Hexagonal Zn3PbTe4 from first principles

This crystal was modelled from CdSe (P63mc) by replacing Se by Te, then replacing 75% of the Cd by Zn in an ordered pattern, then replacing Cd by Pb.

Structure relaxed by PBEsol in our DFT code. Also run on that structure: the hybrid HSE06@PBE (GPAW). Relaxed separately: the machine-learned potential MACE-MPA-0.

Computing times, on virtual CPUs of a shared Intel Xeon (Granite Rapids) server
Method | k-points | One run
PBEsol (our DFT code) | 4×4×4 | 4 min on 1 CPU
r2SCAN (our DFT code) | 4×4×4 | 77 s on 2 CPUs
HSE06@PBE (GPAW) | 2×2×2 | not given
MACE-MPA-0 | n/a | under 1 s on 1 CPU
One run is the wall time to compute the 16-atom cell from scratch, at fixed geometry with those k-points, plus any analysis of its bands, orbitals and charges, which differs between methods.

The HSE06@PBE k-mesh misses a band edge, which was reached by a step of 0.11 eV along the PBEsol bands. Spin-orbit coupling is left out of the properties listed below, though the crystal holds Pb and Te.

The crystal is hexagonal (P63mc). Its primitive cell in POSCAR format:
Zn3PbTe4
1.0
0 0 7.508
8.8425 0 0
-4.4213 7.6578 0
Te Zn Pb
8 6 2
Direct
0.8516 0.3478 0.1522
0.8516 0.3478 0.6956
0.8516 0.8044 0.1522
0.9395 0.8333 0.6667
0.4395 0.1667 0.3333
0.3516 0.1956 0.8478
0.3516 0.6522 0.3044
0.3516 0.6522 0.8478
0.4977 0.3388 0.1612
0.4977 0.3388 0.6777
0.4977 0.8223 0.1612
0.9977 0.1777 0.8388
0.9977 0.6612 0.3223
0.9977 0.6612 0.8388
0.5163 0.8333 0.6667
0.0163 0.1667 0.3333

Property | Method and value
Band gap (eV) | PBEsol gives 0.30, HSE06@PBE gives 0.81
Formation energy (eV/atom) | PBEsol gives −0.268, MACE-MPA-0 gives −0.376
Volume per atom (Å³) | PBEsol gives 31.78, MACE-MPA-0 gives 34.22
Bulk modulus (GPa) | PBEsol gives 40

In PBEsol the gap is indirect; the valence edge is mainly Te p.

At 0 K, PBEsol finds no imaginary vibration at the zone centre, though MACE-MPA-0 finds it unstable against strain.